Relaxed structures: CaTiF6

In CaTiF6, every F atom was replaced by H, Cl or Br. Each began in the structure of CaTiF6, and the atoms and the lattice relaxed within its symmetry.

CaTiF6 (R-3), relaxed in PBEsol (GPAW):
{"group": "R-3", "cell": {"a": 5.767, "c": 14.273}, "sites": [["Ca", "3a", 0, 0, 0], ["F", "18f", 0.0304, 0.4764, 0.2425], ["Ti", "3b", 0, 0, 0.5]]}

CaTiF6 (R-3), relaxed in LDA (VASP) (doubtful: it relaxed to a cell whose proportions differ from the given one's by over 8%):
{"group": "R-3", "cell": {"a": 5.106, "c": 14.408}, "sites": [["Ca", "3a", 0, 0, 0], ["F", "18f", 0.0097, 0.3007, 0.5753], ["Ti", "3b", 0, 0, 0.5]]}

CaTiF6 (R-3), relaxed in r2SCAN (VASP):
{"group": "R-3", "cell": {"a": 5.433, "c": 14.497}, "sites": [["Ca", "3a", 0, 0, 0], ["F", "18f", 0.0343, 0.627, 0.2417], ["Ti", "3b", 0, 0, 0.5]]}

CaTiH6 (R-3), unstable to distortion according to a learned potential, relaxed in LDA (VASP):
{"group": "R-3", "cell": {"a": 4.095, "c": 15.546}, "sites": [["Ca", "3a", 0, 0, 0], ["H", "18f", 0.0159, 0.4221, 0.9138], ["Ti", "3b", 0, 0, 0.5]]}

CaTiCl6 (R-3), relaxed in LDA (VASP):
{"group": "R-3", "cell": {"a": 6.107, "c": 16.945}, "sites": [["Ca", "3a", 0, 0, 0], ["Cl", "18f", 0.0094, 0.6409, 0.0887], ["Ti", "3b", 0, 0, 0.5]]}

CaTiCl6 (R-3), relaxed in r2SCAN (VASP):
{"group": "R-3", "cell": {"a": 6.334, "c": 17.48}, "sites": [["Ca", "3a", 0, 0, 0], ["Cl", "18f", 0.013, 0.7026, 0.423], ["Ti", "3b", 0, 0, 0.5]]}

CaTiBr6 (R-3), relaxed in PBEsol (GPAW):
{"group": "R-3", "cell": {"a": 6.628, "c": 18.179}, "sites": [["Br", "18f", 0.0126, 0.3676, 0.0884], ["Ca", "3a", 0, 0, 0], ["Ti", "3b", 0, 0, 0.5]]}

CaTiBr6 (R-3), relaxed in LDA (VASP):
{"group": "R-3", "cell": {"a": 6.482, "c": 17.862}, "sites": [["Br", "18f", 0.0054, 0.3663, 0.088], ["Ca", "3a", 0, 0, 0], ["Ti", "3b", 0, 0, 0.5]]}

CaTiBr6 (R-3), relaxed in r2SCAN (VASP):
{"group": "R-3", "cell": {"a": 6.727, "c": 18.482}, "sites": [["Br", "18f", 0.0151, 0.3146, 0.4223], ["Ca", "3a", 0, 0, 0], ["Ti", "3b", 0, 0, 0.5]]}
